Crystal record: Nb3Mo3C5N (P31m)

Nb3Mo3C5N was built from NbMoN2 (P-3m1; itself made from MoN by substitution) by replacing 83.3% of the N by C in an ordered pattern.

How was it computed?
VASP relaxed the cell in r2SCAN, with PBE PAW potentials (C, N, Nb_sv, Mo_sv), a 520 eV cutoff, Gaussian smearing of 0.1 eV. A copy was also relaxed with PBEsol (VASP) and the machine-learned potential SevenNet-l3i5.

Computing times, on virtual CPUs of a shared Intel Xeon server
Method | k-points | One run
r2SCAN (VASP) | 7×7×6 | 4.7 min on 2 CPUs
PBEsol (VASP) | 7×7×6 | 3.6 min on 1 CPU
SevenNet-l3i5 | n/a | 1 s on 1 CPU
One run is the wall time to compute the 12-atom cell from scratch, at fixed geometry with those k-points, plus any analysis of its bands, orbitals and charges, which differs between methods.

The formation energy's elemental references include diamond-cubic C. The density of states is a broadened average over interpolated bands, and can be 20% or more from the value at the Fermi level itself.

What does the calculation predict?
Formation energy (eV/atom): r2SCAN gives −0.261, PBEsol gives −0.257, SevenNet-l3i5 gives −0.065
Bulk modulus (GPa): PBEsol gives 292, SevenNet-l3i5 gives 218
Density of states within 0.4 eV of E_F (states/eV per atom): r2SCAN gives 0.46, PBEsol gives 0.51
Shear modulus (GPa): PBEsol gives 200, SevenNet-l3i5 gives 92

What is known of its stability?
At 0 K, PBEsol finds no imaginary vibration at the zone centre.

Where are the atoms?
The crystal is trigonal, P31m (No. 157), with a = 5.208 Å, c = 5.686 Å. Its sites are C 3c (0, 0.3326, 0.260), 2b (1/3, 2/3, 0.741); N 1a (0, 0, 0.762); Nb 3c (0, 0.6737, 0.997); Mo 3c (0, 0.6382, 0.495).